Sr6SnGeO2 (Fm-3m)

Sr6SnGeO2 was built from Sr3SnO (Pm-3m) by replacing 50% of the Sn by Ge in an ordered pattern.

Method
We optimised the atoms and lattice with plane-wave r2SCAN in our DFT code, keeping the symmetry. For comparison we relaxed it with the hybrid HSE06 (our DFT code), PBEsol (VASP) and the machine-learned potential MACE-MPA-0+D3(BJ).

Computing times, on virtual CPUs of a shared AMD EPYC server
Method | k-points | One run
r2SCAN (our DFT code) | 5×5×5 | 33 s on 1 CPU
r2SCAN (VASP) | 5×5×5 | not given
PBEsol (VASP) | 5×5×5 | not given
r2SCAN+D3(BJ) (GPAW) | 5×5×5 | not given
MS-PBEl (VASP) | 5×5×5 | not given
HSE06 (our DFT code) | 2×2×2 | 34 s on 1 CPU
r2SCAN0 (VASP) | 2×2×2 | not given
MACE-MPA-0+D3(BJ) | n/a | under 1 s on 1 CPU
One run is the wall time to compute the 10-atom cell from scratch, at fixed geometry with those k-points, plus any analysis of its bands, orbitals and charges, which differs between methods. Semilocal runs correct the energies, forces and stresses of HSE06 (our DFT code) and r2SCAN0 (VASP) for a coarse k-mesh, and a single run's time leaves them out.

The HSE06 k-mesh is coarse, which can put its gap about 0.1 eV off.

Structure
The crystal is cubic (Fm-3m). Its primitive cell in POSCAR format:
Sr6SnGeO2
1.0
5.0972 0 5.0972
0 5.0972 5.0972
0 -5.0972 5.0972
O Sr Ge Sn
2 6 1 1
Direct
0.5 0.25 0.75
0.5 0.75 0.25
0 0.5 0
0 0 0.5
0.5 0 0
0.5 0.5 0.5
0.5 0 0.5
0.5 0.5 0
0 0 0
0 0.5 0.5

Properties
Property | r2SCAN | HSE06 | PBEsol | MACE-MPA-0+D3(BJ)
Band gap (eV) | 0.07 | 0.21 | 0.00 | n/a
Formation energy (eV/atom) | −1.641 | −1.506 | −1.529 | −1.607
Volume per atom (Å³) | 26.49 | 26.55 | 25.85 | 25.71
Bulk modulus (GPa) | n/a | n/a | 50 | 50
Shear modulus (GPa) | n/a | n/a | 40 | 41
Debye temperature from elasticity (K) | n/a | n/a | 319 | 322

The r2SCAN gap is so narrow that the bands may be crossed or inverted. r2SCAN0 typically makes a semiconductor's gap 0.7 eV too wide. The hybrid r2SCAN0 in the program VASP disagrees on the band gap, giving 0.95 eV.

Stability
At 0 K, r2SCAN finds it unstable, with imaginary vibration at the zone centre (down to 29i cm⁻¹).